Crystal record: LuPt2Ni (P4/mmm)

This crystal was built from YPt2Ni (P4/mmm) by replacing Y by Lu.

Method
r2SCAN: meta-GGA DFT (VASP), gave the structure
PBEsol: plane-wave DFT (VASP), relaxed for itself
PET-OMat-S: machine-learned potential, relaxed for itself
MS2: meta-GGA DFT (VASP), relaxed for itself

Computing times, on virtual CPUs of a shared Intel Xeon server
Method | k-points | One run
r2SCAN (VASP) | 9×9×9 | not given
r2SCAN (GPAW) | 9×9×9 | 2.7 min on 8 CPUs
PBEsol (VASP) | 9×9×9 | not given
r2SCAN+SOC (VASP) | 9×9×9 | not given
MS2 (VASP) | 9×9×9 | not given
PET-OMat-S | n/a | under 1 s on 1 CPU
PBEsol+DMFT (w2dynamics) | 16×14×14 | not given
One run is the wall time to compute the 4-atom cell from scratch, at fixed geometry with those k-points, plus any analysis of its bands, orbitals and charges, which differs between methods. DMFT's k-points and times are for primitive cells, which can have fewer atoms, and one run covers its bands and all the iterations of its loop.

r2SCAN tends to overstate a metal's moments. The Fermi velocity is from interpolated bands, which at times puts it 10 to 20% too low. The density of states is a broadened average over interpolated bands, and can be 20% or more from the value at the Fermi level itself. Bulk LuPt2Ni was computed with parallel spins. At its relaxed geometry under PBEsol, the lower of two antiparallel starts ends within 15 meV per magnetic atom, so the true order is left open. That test may not hold for r2SCAN, which finds much larger moments.

Structure
Tetragonal, P4/mmm (No. 123), with a = 4.001 Å, c = 3.940 Å
Ni 1c (1/2, 1/2, 0)
Lu 1a (0, 0, 0)
Pt 2e (0, 1/2, 1/2)

Stability
At 0 K, PET-OMat-S finds no imaginary vibration in a supercell of 32 atoms.

Properties
Property | r2SCAN | PBEsol | PET-OMat-S | MS2
Formation energy (eV/atom) | −0.900 | −0.834 | −0.894 | n/a
Spin moment per atom (μB) | 0.13 | 0.10 | n/a | 0.15
Volume per atom (Å³) | 15.77 | 15.39 | 15.93 | 15.33
Bulk modulus (GPa) | 183 | 191 | 165 | n/a
Density of states at E_F (states/eV per atom) | 0.58 | 0.77 | n/a | 0.51
Shear modulus (GPa) | 84 | 88 | 75 | n/a
Debye temperature from elasticity (K) | 300 | 305 | 284 | n/a
Mean Fermi velocity (10⁵ m/s) | 3.6 | 3.1 | n/a | 3.7

It has no band gap in r2SCAN, and the states at the Fermi level are mainly Ni d and Pt d. The hybrid HSE06 in the program VASP has no result, as it failed a test of convergence. Dynamical mean-field theory (PBEsol+DMFT in w2dynamics; U = 8.5 eV and J = 0.93 eV on Ni d; no 4f states) describes the paramagnet at 600 K. Such results depend on U and J. The paramagnet is a Fermi liquid. It has a mass enhancement of 1.9 and no large unscreened d moment.